Relaxed structures: Sb

In pure Sb, every Sb atom was replaced by Si, As, Sn or Bi. Each began in the structure of Sb, and the atoms and the lattice relaxed within its symmetry.

Si (Pm-3m), unstable to distortion according to a learned potential, relaxed in PBEsol (Quantum ESPRESSO):
{"group": "Pm-3m", "cell": {"a": 2.511}, "sites": [["Si", "1a", 0, 0, 0]]}
